Bi2S2Se (Pnnm)

The starting structure is a calculated one from the Open Quantum Materials Database.

PBEsol: plane-wave DFT (VASP), gave the structure
HSE06: hybrid DFT (VASP), at the PBEsol geometry
PET-OMat-S: machine-learned potential, relaxed for itself
mBEEF: meta-GGA DFT (VASP), at the PBEsol geometry

Computing times, on virtual CPUs of a shared Intel Xeon server
Method | k-points | One run
PBEsol (VASP) | 5×2×6 | 3.6 min on 1 CPU
mBEEF (VASP) | 5×2×6 | 7.3 min on 1 CPU
r2SCAN (VASP) | 5×2×6 | 3.7 min on 2 CPUs
HSE06 (VASP) | 3×1×3 | 4.1 min on 4 CPUs
PET-OMat-S | n/a | under 1 s on 1 CPU
One run is the wall time to compute the 10-atom cell from scratch, at fixed geometry with those k-points, plus any analysis of its bands, orbitals and charges, which differs between methods.

The relaxed crystal lies within 0.1 Å of the higher symmetry Immm. In a test of crystals so near a higher symmetry, about one in twenty had stopped over 1 meV per atom short of its minimum. Spin-orbit coupling is left out of the properties listed below, though the crystal holds Bi. The formation energy's elemental references include the S8 molecule. mBEEF is a meta-GGA that was fitted to molecules, solids and adsorption together. mBEEF typically makes a semiconductor's gap 0.5 eV too narrow.

data_Bi2S2Se
_symmetry_space_group_name_H-M 'Pnnm'
_symmetry_Int_Tables_number 58
_cell_length_a 5.536
_cell_length_b 13.047
_cell_length_c 4.069
_cell_angle_alpha 90
_cell_angle_beta 90
_cell_angle_gamma 90
loop_
_atom_site_label
_atom_site_fract_x
_atom_site_fract_y
_atom_site_fract_z
S1 0.0037 0.6942 0
Se1 0 0 0
Bi1 0.497 0.3401 0

Bi has 4 S at 2.79 to 2.81 and 2 Se at 2.91 Å.

Property | Method and value
Band gap (eV) | PBEsol gives 0.76, HSE06 gives 1.26, mBEEF gives 0.98
Formation energy (eV/atom) | PBEsol gives −0.324, PET-OMat-S gives −0.320
Volume per atom (Å³) | PBEsol gives 29.38, PET-OMat-S gives 30.89
Harmonic-mean hole mass (m_e) | mBEEF gives 0.22

In PBEsol the gap is indirect; the valence edge is mainly S p, Bi s and Se p; the conduction edge is mainly Bi p.

A sample of this composition has been made, with a cell that fits Pnma (quoted by Liang et al., 2022).

At 0 K, PBEsol finds a vibration that is very soft or unstable.